Relaxed structures: WTe2

In WTe2, one W atom in 8 was replaced by Al, Zn or As. All runs used one cell of 24 atoms, in which the atoms and the lattice relaxed.

Al substituting for W in WTe2 (P63/mmc), 1 in 8, spin-polarized, relaxed in r2SCAN+rVV10:
{"group": "P-6m2", "cell": {"a": 7.121, "c": 14.367}, "sites": [["Al", "1a", 0, 0, 0], ["Te", "2g", 0, 0, 0.3744], ["Te", "2i", "2/3", "1/3", 0.147], ["Te", "6n", 0.0009, 0.5005, 0.3756], ["Te", "6n", 0.1755, 0.351, 0.1191], ["W", "1f", "2/3", "1/3", 0.5], ["W", "3j", 0.5297, 0.0594, 0], ["W", "3k", 0.1659, 0.3318, 0.5]]}

Al substituting for W in WTe2 (P63/mmc), 1 in 8, spin-polarized, relaxed in rVV10:
{"group": "P-6m2", "cell": {"a": 7.24, "c": 14.393}, "sites": [["Al", "1a", 0, 0, 0], ["Te", "2g", 0, 0, 0.3721], ["Te", "2i", "2/3", "1/3", 0.1497], ["Te", "6n", 0.0011, 0.5006, 0.3738], ["Te", "6n", 0.1755, 0.3509, 0.1207], ["W", "1f", "2/3", "1/3", 0.5], ["W", "3j", 0.5303, 0.0606, 0], ["W", "3k", 0.1656, 0.3312, 0.5]]}

Zn substituting for W in WTe2 (P63/mmc), 1 in 8, spin-polarized, relaxed in r2SCAN+rVV10:
{"group": "P-6m2", "cell": {"a": 7.138, "c": 14.212}, "sites": [["Te", "2g", 0, 0, 0.3746], ["Te", "2i", "2/3", "1/3", 0.1196], ["Te", "6n", 0.1711, 0.3423, 0.1306], ["Te", "6n", 0.5002, 0.0004, 0.3741], ["W", "1f", "2/3", "1/3", 0.5], ["W", "3j", 0.0171, 0.5085, 0], ["W", "3k", 0.1671, 0.3342, 0.5], ["Zn", "1a", 0, 0, 0]]}

Zn substituting for W in WTe2 (P63/mmc), 1 in 8, spin-polarized, relaxed in rVV10:
{"group": "P-6m2", "cell": {"a": 7.276, "c": 14.193}, "sites": [["Te", "2g", 0, 0, 0.3723], ["Te", "2i", "2/3", "1/3", 0.1256], ["Te", "6n", 0.1714, 0.3428, 0.1302], ["Te", "6n", 0.5002, 0.0003, 0.372], ["W", "1f", "2/3", "1/3", 0.5], ["W", "3j", 0.0047, 0.5023, 0], ["W", "3k", 0.1669, 0.3338, 0.5], ["Zn", "1a", 0, 0, 0]]}

As substituting for W in WTe2 (P63/mmc), 1 in 8, spin-polarized, relaxed in r2SCAN+rVV10:
{"group": "Amm2", "cell": {"a": 14.189, "b": 7.191, "c": 12.402}, "sites": [["As", "2b", 0.5, 0, 0.0881], ["Te", "4c", 0.125, 0, 0.6719], ["Te", "4c", 0.1252, 0, 0.1713], ["Te", "4c", 0.3743, 0, 0.3379], ["Te", "4c", 0.3803, 0, 0.8381], ["Te", "8f", 0.126, 0.2499, 0.4212], ["Te", "8f", 0.3643, 0.2288, 0.586], ["W", "2a", 0, 0, 0.3386], ["W", "2a", 0, 0, 0.839], ["W", "2b", 0.5, 0, 0.6648], ["W", "4d", 0, 0.2499, 0.5876], ["W", "4e", 0.5, 0.2346, 0.4282]]}

As substituting for W in WTe2 (P63/mmc), 1 in 8, spin-polarized, relaxed in rVV10:
{"group": "Amm2", "cell": {"a": 14.202, "b": 7.335, "c": 12.592}, "sites": [["As", "2b", 0.5, 0, 0.0877], ["Te", "4c", 0.1267, 0, 0.6715], ["Te", "4c", 0.1271, 0, 0.1706], ["Te", "4c", 0.3732, 0, 0.3364], ["Te", "4c", 0.3773, 0, 0.8405], ["Te", "8f", 0.1279, 0.2497, 0.4206], ["Te", "8f", 0.3629, 0.2276, 0.5868], ["W", "2a", 0, 0, 0.3381], ["W", "2a", 0, 0, 0.8389], ["W", "2b", 0.5, 0, 0.6687], ["W", "4d", 0, 0.2499, 0.5872], ["W", "4e", 0.5, 0.2345, 0.427]]}
